Relaxed structures: Sr2RuCuO6

Films of Sr2RuCuO6 with (100) faces were cut to different thicknesses. Each has the bulk's composition, and bare surfaces. The in-plane lattice was held at the bulk's, and all atoms relaxed.

Sr2RuCuO6 (I4/m), spin-polarized, relaxed in r2SCAN (doubtful):
{"group": "I4/m", "cell": {"a": 5.453, "c": 8.014}, "sites": [["Cu", "2a", 0, 0, 0], ["O", "4e", 0, 0, 0.2572], ["O", "8h", 0.2082, 0.7138, 0.5], ["Ru", "2b", 0, 0, 0.5], ["Sr", "4d", 0, 0.5, 0.25]]}

The (100) surface of Sr2RuCuO6 (I4/m), 5.2 Å film, spin-polarized, relaxed in PBEsol:
20
Lattice="8.6449 0 0 0 5.2452 0 0 0 17.6137" pbc="T T F"
O 0 1.492 5.953
O 0 4.171 6.732
O 4.322 4.368 6.891
Sr 2.166 0.006 7.318
Sr 6.479 0.006 7.318
Ru 0 2.476 7.36
Cu 4.322 2.84 7.744
O 1.776 2.749 7.865
O 6.869 2.749 7.865
O 0 1.076 8.653
O 4.322 1.546 8.96
O 2.546 5.119 9.748
O 6.099 5.119 9.748
Cu 0 5.027 9.87
Ru 4.322 0.147 10.254
Sr 2.157 2.617 10.295
Sr 6.488 2.617 10.295
O 0 3.499 10.722
O 4.322 3.697 10.882
O 4.322 1.13 11.661

The (100) surface of Sr2RuCuO6 (I4/m), 7.9 Å film, spin-polarized, relaxed in PBEsol:
30
Lattice="8.6449 0 0 0 5.2452 0 0 0 20.2372" pbc="T T F"
O 0 1.411 6.022
O 4.322 4.035 6.487
O 0 4.215 7.123
Ru 0 2.43 7.392
Sr 2.334 5.118 7.353
Sr 6.31 5.118 7.353
Cu 4.322 2.647 7.583
O 1.86 2.619 7.693
O 6.785 2.619 7.693
O 4.322 0.948 8.391
O 0 1.531 9.051
O 4.322 3.594 9.222
Cu 0 0 10.119
O 2.312 0 10.119
Ru 4.322 0 10.119
O 6.333 0 10.119
Sr 2.182 2.623 10.119
Sr 6.462 2.623 10.119
O 4.322 1.651 11.015
O 0 3.714 11.187
O 4.322 4.297 11.846
O 1.86 2.626 12.545
O 6.785 2.626 12.545
Cu 4.322 2.598 12.654
Ru 0 2.815 12.846
Sr 2.334 0.128 12.884
Sr 6.31 0.128 12.884
O 0 1.03 13.115
O 4.322 1.21 13.75
O 0 3.835 14.215

The (100) surface of Sr2RuCuO6 (I4/m), 7.9 Å film, spin-polarized, relaxed in r2SCAN (doubtful):
30
Lattice="8.1488 0 0 0 5.4122 0 0 0 20.2372" pbc="T T F"
O 0 1.343 6.01
O 4.074 4.107 6.333
O 0 4.24 6.829
Ru 0 2.498 7.277
Sr 2.19 5.277 7.3
Sr 5.959 5.277 7.3
Cu 4.074 2.731 7.465
O 1.835 2.717 7.626
O 6.314 2.717 7.626
O 4.074 1.063 8.433
O 0 1.582 8.944
O 4.074 3.823 9.072
Cu 0 0 10.119
O 2.036 0 10.119
Ru 4.074 0 10.119
O 6.113 0 10.119
Sr 2.102 2.706 10.119
Sr 6.047 2.706 10.119
O 4.074 1.589 11.165
O 0 3.83 11.293
O 4.074 4.349 11.804
O 1.835 2.695 12.611
O 6.314 2.695 12.611
Cu 4.074 2.681 12.772
Sr 2.19 0.135 12.937
Sr 5.959 0.135 12.937
Ru 0 2.914 12.96
O 0 1.172 13.408
O 4.074 1.305 13.904
O 0 4.069 14.227

The (100) surface of Sr2RuCuO6 (I4/m), 10.5 Å film, spin-polarized, relaxed in PBEsol:
40
Lattice="8.6449 0 0 0 5.2452 0 0 0 22.8608" pbc="T T F"
O 4.322 4.131 6.464
O 0 0.932 6.579
O 1.785 2.653 7.346
O 6.86 2.653 7.346
Sr 2.267 5.162 7.309
Sr 6.378 5.162 7.309
Cu 4.322 2.735 7.541
Ru 0 2.364 7.712
O 4.322 1.039 8.329
O 0 4.154 8.424
O 4.322 3.63 9.2
O 0 1.542 9.281
O 2.373 0.06 10.009
Ru 4.322 0.078 10.02
O 6.272 0.06 10.009
Cu 0 5.101 10.113
Sr 2.199 2.649 10.197
Sr 6.446 2.649 10.197
O 4.322 1.673 11.089
O 0 3.514 11.123
O 4.322 4.354 11.738
O 0 0.949 11.772
Cu 4.322 2.767 12.748
Sr 2.124 5.219 12.663
Sr 6.521 5.219 12.663
Ru 0 2.544 12.841
O 1.95 2.563 12.852
O 6.695 2.563 12.852
O 4.322 1.081 13.58
O 0 4.238 13.661
O 4.322 3.713 14.436
O 0 1.584 14.532
Ru 4.322 0.258 15.149
Cu 0 5.132 15.32
O 2.537 5.215 15.515
O 6.108 5.215 15.515
Sr 2.056 2.706 15.552
Sr 6.589 2.706 15.552
O 4.322 1.691 16.282
O 0 3.737 16.397

The (100) surface of Sr2RuCuO6 (I4/m), 10.5 Å film, spin-polarized, relaxed in r2SCAN (doubtful):
40
Lattice="8.1488 0 0 0 5.4122 0 0 0 22.8608" pbc="T T F"
O 0 1.01 6.339
O 4.074 4.095 6.288
O 1.815 2.605 7.209
O 6.334 2.605 7.209
Sr 2.135 5.203 7.175
Sr 6.013 5.203 7.175
Cu 4.074 2.703 7.412
Ru 0 2.347 7.552
O 0 4.144 8.132
O 4.074 0.979 8.283
O 0 1.524 9.116
O 4.074 3.685 9.055
Ru 4.074 5.394 9.947
Cu 0 5.26 10.036
O 2.092 5.363 9.962
O 6.057 5.363 9.962
Sr 2.076 2.682 10.206
Sr 6.073 2.682 10.206
O 4.074 1.488 11.105
O 0 3.775 11.175
O 4.074 4.343 11.686
O 0 1.218 11.756
Sr 1.998 0.024 12.655
Sr 6.15 0.024 12.655
Cu 4.074 2.859 12.825
Ru 0 2.724 12.914
O 1.983 2.755 12.899
O 6.166 2.755 12.899
O 4.074 1.182 13.745
O 0 4.434 13.805
O 0 1.727 14.578
O 4.074 3.974 14.729
Ru 4.074 0.36 15.309
Cu 0 0.004 15.449
O 2.259 0.101 15.652
O 5.89 0.101 15.652
Sr 1.939 2.916 15.685
Sr 6.21 2.916 15.685
O 4.074 1.696 16.522
O 0 4.023 16.573
